Relaxed structures: FeP4

Films of FeP4 with (001) faces were cut to different thicknesses. Each has the bulk's composition, and bare surfaces. The in-plane lattice was held at the bulk's, and all atoms relaxed.

FeP4 (C2/c), relaxed in PBEsol (GPAW):
{"group": "C2/c", "cell": {"a": 5.025, "b": 10.334, "c": 11.011, "beta": 90.91}, "sites": [["Fe", "4d", 0.25, 0.25, 0.5], ["Fe", "4e", 0, 0.075, 0.25], ["P", "8f", 0.0376, 0.0935, 0.0504], ["P", "8f", 0.0593, 0.3962, 0.0239], ["P", "8f", 0.2022, 0.2696, 0.7063], ["P", "8f", 0.2026, 0.4269, 0.2161]]}

The (001) surface of FeP4 (C2/c), 8.2 Å film, relaxed in PBEsol (GPAW) (doubtful):
15
Lattice="5.025 0 0 -2.5125 5.1671 0 0 0 19.4496" pbc="T T F"
P 1.229 4.783 6.532
P 3.662 2.688 6.595
Fe 0.105 1.175 7.263
P -0.863 4.753 7.268
P 1.637 2.782 7.42
P -0.403 0.995 9.281
P -0.416 4.139 9.377
Fe 1.077 2.584 9.725
P 2.571 1.028 10.073
P 2.558 4.172 10.169
P 0.518 2.385 12.03
P 3.017 0.414 12.182
Fe 2.05 3.992 12.187
P 0.926 0.384 12.918
P 3.518 2.479 12.854

The (001) surface of FeP4 (C2/c), 13.7 Å film, relaxed in PBEsol (GPAW) (doubtful):
25
Lattice="5.025 0 0 -2.5125 5.1671 0 0 0 24.9409" pbc="T T F"
P 1.27 4.671 6.544
P 3.729 2.572 6.613
Fe 0.168 1.061 7.278
P -0.81 4.637 7.283
P 1.691 2.667 7.398
P -0.361 0.801 9.268
P -0.43 3.981 9.416
Fe 1.076 2.41 9.679
P 2.615 0.908 10.025
P 2.551 4.007 10.269
P 0.797 2.618 11.963
P 3.317 0.586 12.11
Fe 2.289 4.203 12.47
P 1.261 0.586 12.831
P -1.244 2.618 12.978
P 2.027 4.007 14.672
P 1.963 0.908 14.916
Fe 3.501 2.41 15.262
P -0.017 3.981 15.524
P -0.086 0.801 15.673
P 2.887 2.667 17.543
Fe 4.409 1.061 17.663
P 0.363 4.637 17.657
P 0.848 2.572 18.328
P -1.717 4.671 18.396

The (001) surface of FeP4 (C2/c), 19.2 Å film, relaxed in PBEsol (GPAW) (doubtful):
35
Lattice="5.025 0 0 -2.5125 5.1671 0 0 0 30.4321" pbc="T T F"
P 1.266 4.845 6.534
P -1.3 2.745 6.601
Fe 0.163 1.233 7.267
P -0.815 4.809 7.274
P 1.687 2.839 7.388
P -0.364 0.979 9.26
P -0.432 4.156 9.407
Fe 1.076 2.588 9.671
P 2.61 1.082 10.017
P 2.548 4.185 10.257
P 0.798 2.796 11.951
P 3.311 0.761 12.102
Fe 2.288 4.388 12.457
P 1.258 0.76 12.837
P -1.246 2.789 12.941
P 2.065 4.201 14.656
P 1.947 1.075 14.954
Fe 3.5 2.584 15.216
P 0.029 4.092 15.478
P -0.089 0.966 15.776
P 3.222 2.379 17.491
P 0.717 4.407 17.595
Fe -0.313 0.779 17.975
P -1.335 4.406 18.33
P 1.178 2.371 18.481
P 4.452 0.982 20.175
P -0.634 4.085 20.415
Fe 0.899 2.579 20.761
P 2.408 1.011 21.026
P 2.34 4.188 21.173
P 0.289 2.328 23.044
P 2.791 0.358 23.158
Fe 1.812 3.934 23.165
P 3.276 2.422 23.831
P 0.71 0.322 23.898
